Magnetic moments of Cs2Cu3VF12 (C2/m)

The starting structure is that of Cs2Cu3SnF12 (R-3m), with Sn replaced by V.

Method
VASP relaxed the atoms and the lattice in PBE+U, with PBE PAW potentials (F, V_pv, Cu, Cs_sv), a 520 eV cutoff, Gaussian smearing of 0.05 eV, U = 3.25 eV on V d and 4×4×4 k-points along the computed cell's own vectors. r2SCAN was run once at that geometry, with no U, from the same starting spins. The spins are collinear and spin–orbit coupling is left out, so no moment has an orbital part. An atom's moment is the part within a sphere round it, so the atoms' moments needn't add up to the cell's. In a test, such moments on V to Ni lay typically 0.2 to 0.4 μB from measured ordered moments. In a test, a search of spin orders like the one below ended with antiparallel spins for three in four known antiferromagnets, and with parallel ones for seven in eight ferromagnets.

Computing times, on virtual CPUs of a shared server
Method | k-points | Work | Runs | Total CPU time
PBE+U (VASP) | 4×4×4 | 1 cell of 18 atoms, relaxed | 15 | 19 h
r2SCAN (VASP) | 4×4×4 | 1 cell of 18 atoms, fixed geometry | 1 | 12 h
A total includes any relaxation, mostly from another method's geometry, and further runs for band edges, spin states, other properties or references, whose cells and meshes can differ.

The relaxed crystal lies within 0.1 Å of the higher symmetry R-3m. In a test of crystals so near a higher symmetry, about one in twenty had stopped over 1 meV per atom short of its minimum. The PBE+U formation energy is against the pure elements, each relaxed by the same method but with no U on V. It includes the fitted corrections of Wang et al. (2021) that the Materials Project uses: −0.462 eV for each F and −1.700 eV for each V. In a test on known compounds, such values lay typically 0.05 eV per atom from measured enthalpies, and over 0.18 in one case of ten. It doesn't show whether the crystal is stable against other compounds.

Structure
The crystal is monoclinic, C2/m (No. 12), with a = 12.432 Å, b = 7.128 Å, c = 8.015 Å, β = 121.3°. These and the sites are of the conventional cell, and the computed one has 18 atoms.

Element | Site | Position | Spin moment in PBE+U (μB) | Spin moment in r2SCAN (μB)
F | 8j | 0.1209, 0.3046, 0.0568 | 0.00 | 0.00
F | 4i | 0.8190, 0, 0.0636 | −0.11 | −0.10
F | 8j | 0.3858, 0.1907, 0.3478 | 0.00 | −0.01
F | 4i | 0.5758, 0, 0.3472 | 0.00 | 0.00
V | 2d | 0, 1/2, 1/2 | 1.00 | 0.98
Cu | 2b | 0, 1/2, 0 | 0.60 | 0.73
Cu | 4e | 1/4, 1/4, 0 | −0.67 | −0.76
Cs | 4i | 0.1137, 0, 0.3402 | 0.00 | 0.00

Results
Property | Method and value
Net spin moment of the 18-atom cell | PBE+U gives 0.00 μB, r2SCAN gives 0.00 μB
Formation energy | PBE+U gives −2.522 eV/atom
Volume | PBE+U gives 16.86 Å³ per atom

In PBE+U the state given has antiparallel spins that cancel, and a gap at the computed k-points. Its spins started with sizes of 3 μB on V and 1 μB on Cu. The crystal was first relaxed from a start with parallel spins, and two other patterns of signs were then tried at that geometry. The lower lay 44 meV per atom of Cu or V below the first state, so it was relaxed in its turn and is the one given. The first had parallel spins, with a net moment of 3.96 μB for this cell. An order that wasn't tried may lie lower. The relaxation kept the symmetry of the atoms and their starting spins. Any distortions of under 0.02 Å were then averaged out. The crystal started in the space group R-3m and ended in C2/m. That change may belong to this one state at 0 K, and need not be seen in a sample.